Relaxed structures: LaCoO3

One point defect at a time was put into LaCoO3: Co vacancy; H interstitial. The perfect cell has 40 atoms. Its lattice was held, and the atoms relaxed.

LaCoO3 (R-3c), spin-polarized, relaxed in PBE:
{"group": "R-3c", "cell": {"a": 5.489, "c": 13.123}, "sites": [["Co", "6b", 0, 0, 0], ["La", "6a", 0, 0, 0.25], ["O", "18e", 0, 0.4415, 0.25]]}

A neutral Co vacancy in LaCoO3 (R-3c), 40-atom cell, spin-polarized, relaxed in PBE:
{"group": "R-3", "cell": {"a": 10.977, "c": 13.123}, "sites": [["Co", "3b", 0, 0, 0.5], ["Co", "9d", 0, 0.5, 0.5], ["Co", "9e", 0, 0.5, 0], ["La", "6c", 0, 0, 0.2473], ["La", "18f", 0.0137, 0.5059, 0.7489], ["O", "18f", 0.003, 0.2225, 0.7436], ["O", "18f", 0.0104, 0.2844, 0.2423], ["O", "18f", 0.0463, 0.1671, 0.414], ["O", "18f", 0.0762, 0.8966, 0.9137]]}
